Crystal record: Sc5MnPd4 (P4/mmm)

Sc5MnPd4 was modelled from Sc5RuPd4 (P4/mmm) by replacing Ru by Mn.

Method
Structure relaxed by r2SCAN in our DFT code. Relaxed separately: the hybrid HISS (our DFT code) and PBEsol (our DFT code).

Computing times, on virtual CPUs of a shared AMD EPYC server
Method | k-points | One run
r2SCAN (our DFT code) | 10×10×2 | 1.7 min on 1 CPU
PBEsol (our DFT code) | 10×10×2 | 67 s on 1 CPU
r2SCAN+SOC (VASP) | 10×10×2 | not given
r2SCAN+rVV10 (our DFT code) | 10×10×2 | 43 s on 2 CPUs
MS0 (VASP) | 10×10×2 | not given
HISS (our DFT code) | 10×10×2 | 59 s on 12 CPUs
One run is the wall time to compute the 10-atom cell from scratch, at fixed geometry with those k-points, plus any analysis of its bands, orbitals and charges, which differs between methods.

r2SCAN tends to overstate a metal's moments. The formation energy's elemental references include antiferromagnetic fcc Mn. HISS tends to make a metal's bands too wide and its moments too large, so a GGA is often nearer to measurement. HISS is a doubly range-separated hybrid on PBE, with exact exchange only at middle range. The spins were started parallel, and another order may lie lower.

Properties
Property | Method and value
Formation energy (eV/atom) | r2SCAN gives −0.749, PBEsol gives −0.695
Spin moment per atom (μB) | r2SCAN gives 0.32, HISS gives 0.39, PBEsol gives 0.09
Volume per atom (Å³) | r2SCAN gives 18.13, HISS gives 18.61, PBEsol gives 16.96
Bulk modulus (GPa) | r2SCAN gives 101, PBEsol gives 117

It has no band gap in r2SCAN. It has none in HISS either.

Stability
At 0 K, PBEsol finds no imaginary vibration at the zone centre, though the machine-learned potential SevenNet-l3i5 finds it unstable, with imaginary vibration in a supercell of 40 atoms (down to 40i cm⁻¹).

Structure
The crystal is tetragonal (P4/mmm). Its primitive cell in JSON:
{"lattice_angstrom": [[3.2908, 0.0, 0.0], [0.0, 3.2908, 0.0], [0.0, 0.0, 16.7404]], "species": ["Sc", "Sc", "Sc", "Sc", "Sc", "Mn", "Pd", "Pd", "Pd", "Pd"], "fractional": [[0.0, 0.0, 0.0], [0.0, 0.0, 0.198], [0.0, 0.0, 0.802], [0.0, 0.0, 0.3962], [0.0, 0.0, 0.6038], [0.5, 0.5, 0.5], [0.5, 0.5, 0.1002], [0.5, 0.5, 0.8998], [0.5, 0.5, 0.2969], [0.5, 0.5, 0.7031]]}